Au4S3 (I41/amd)

This crystal was built from Cu4O3 (I41/amd) by replacing O by S, then replacing Cu by Au.

How was it computed?
Structure relaxed by r2SCAN in the program VASP. Also run on that structure: the hybrid HSE06 (VASP). Relaxed separately: PBEsol (VASP) and the machine-learned potential PET-OMat-S.

Computing times, on virtual CPUs of a shared Intel Xeon server
Method | k-points | One run
r2SCAN (VASP) | 6×6×6 | not given
r2SCAN (GPAW) | 6×6×6 | 6.4 min on 8 CPUs
PBEsol (VASP) | 6×6×6 | not given
HSE06 (VASP) | 6×6×6 | not given
PET-OMat-S | n/a | under 1 s on 1 CPU
One run is the wall time to compute the 14-atom cell from scratch, at fixed geometry with those k-points, plus any analysis of its bands, orbitals and charges, which differs between methods. HSE06 (VASP) takes its exact exchange from every second k-point along each axis.

The formation energy's elemental references include the S8 molecule. HSE06 tends to make a metal's bands too wide and its moments too large, so a GGA is often nearer to measurement. The density of states is a broadened average over interpolated bands, and can be 20% or more from the value at the Fermi level itself.

Where are the atoms?
{"space_group": "I41/amd (No. 141, origin choice 1)", "abc_angstrom": [7.325, 7.325, 12.345], "angles": [90, 90, 90], "sites": [["S", "4b", 0, 0, 0.5], ["S", "8e", 0, 0, 0.2368], ["Au", "8d", 0.25, 0, 0.375], ["Au", "8c", 0, 0.25, 0.125]]}

What does the calculation predict?
Method | Formation energy (eV/atom) | Volume per atom (Å³) | Density of states within 0.4 eV of E_F (states/eV per atom)
r2SCAN | −0.027 | 23.65 | 0.42
HSE06 | n/a | n/a | 0.36
PBEsol | 0.039 | 23.08 | 0.42
PET-OMat-S | −0.033 | 24.23 | n/a

It has no band gap in r2SCAN, and the states at the Fermi level are mainly Au d and S p. It has none in HSE06 either.

What is known of its stability?
At 0 K, PET-OMat-S finds almost no stiffness against one strain.